Relaxed structures: TeO2

Shear strain was applied to TeO2 between [001] and [100]. The strain is the decrease of the right angle between them, in hundredths of a radian. Only the atoms relaxed in the strained cells.

TeO2 (Ima2), relaxed in r2SCAN (VASP):
{"group": "Ima2", "cell": {"a": 6.877, "b": 13.07, "c": 4.473}, "sites": [["O", "4b", 0.25, 0.0146, 0.9428], ["O", "4b", 0.25, 0.2047, 0.0155], ["O", "8c", 0.0558, 0.6476, 0.1338], ["Te", "4b", 0.25, 0.1432, 0.6301], ["Te", "4b", 0.25, 0.6274, 0.4261]]}

TeO2 (Ima2), +1.5% shear strain between [001] and [100], relaxed in r2SCAN (VASP):
{"group": "Cc", "cell": {"a": 8.148, "b": 13.069, "c": 4.473, "beta": 122.43}, "sites": [["O", "4a", 0.1576, 0.3993, 0.2377], ["O", "4a", 0.2692, 0.1042, 0.3541], ["O", "4a", 0.469, 0.4548, 0.1698], ["O", "4a", 0.4705, 0.2646, 0.2439], ["Te", "4a", 0.4653, 0.3932, 0.5515], ["Te", "4a", 0.4659, 0.1226, 0.2561]]}

TeO2 (Ima2), +1.5% shear strain between [001] and [100], relaxed in PBEsol (VASP):
{"group": "Cc", "cell": {"a": 8.092, "b": 13.047, "c": 4.307, "beta": 121.3}, "sites": [["O", "4a", 0.1578, 0.3984, 0.2554], ["O", "4a", 0.2698, 0.1035, 0.3686], ["O", "4a", 0.4675, 0.4526, 0.1487], ["O", "4a", 0.4699, 0.2633, 0.2282], ["Te", "4a", 0.4656, 0.3921, 0.5576], ["Te", "4a", 0.467, 0.1202, 0.2546]]}

TeO2 (Ima2), +3% shear strain between [001] and [100], relaxed in r2SCAN (VASP):
{"group": "Cc", "cell": {"a": 8.092, "b": 13.069, "c": 4.474, "beta": 121.83}, "sites": [["O", "4a", 0.1548, 0.4009, 0.2326], ["O", "4a", 0.2664, 0.1058, 0.3535], ["O", "4a", 0.4716, 0.4547, 0.1723], ["O", "4a", 0.4746, 0.2646, 0.2483], ["Te", "4a", 0.4645, 0.3932, 0.5508], ["Te", "4a", 0.4657, 0.1227, 0.2557]]}

TeO2 (Ima2), +3% shear strain between [001] and [100], relaxed in PBEsol (VASP):
{"group": "Cc", "cell": {"a": 8.037, "b": 13.047, "c": 4.307, "beta": 120.67}, "sites": [["O", "4a", 0.1553, 0.3994, 0.2522], ["O", "4a", 0.2674, 0.1045, 0.3669], ["O", "4a", 0.4688, 0.4526, 0.15], ["O", "4a", 0.4735, 0.2633, 0.2319], ["Te", "4a", 0.4648, 0.3921, 0.5569], ["Te", "4a", 0.4677, 0.1202, 0.2552]]}

TeO2 (Ima2), +4.5% shear strain between [001] and [100], relaxed in r2SCAN (VASP):
{"group": "Cc", "cell": {"a": 8.036, "b": 13.069, "c": 4.474, "beta": 121.21}, "sites": [["O", "4a", 0.1516, 0.4034, 0.2248], ["O", "4a", 0.2632, 0.1082, 0.3541], ["O", "4a", 0.4756, 0.4548, 0.1762], ["O", "4a", 0.4795, 0.2647, 0.2541], ["Te", "4a", 0.4635, 0.3933, 0.5496], ["Te", "4a", 0.4643, 0.1228, 0.2543]]}

TeO2 (Ima2), +4.5% shear strain between [001] and [100], relaxed in PBEsol (VASP):
{"group": "Cc", "cell": {"a": 7.983, "b": 13.047, "c": 4.308, "beta": 120.05}, "sites": [["O", "4a", 0.1523, 0.4015, 0.2461], ["O", "4a", 0.2643, 0.1065, 0.3663], ["O", "4a", 0.4718, 0.4526, 0.1528], ["O", "4a", 0.4781, 0.2633, 0.2374], ["Te", "4a", 0.464, 0.3922, 0.5561], ["Te", "4a", 0.4671, 0.1203, 0.2545]]}
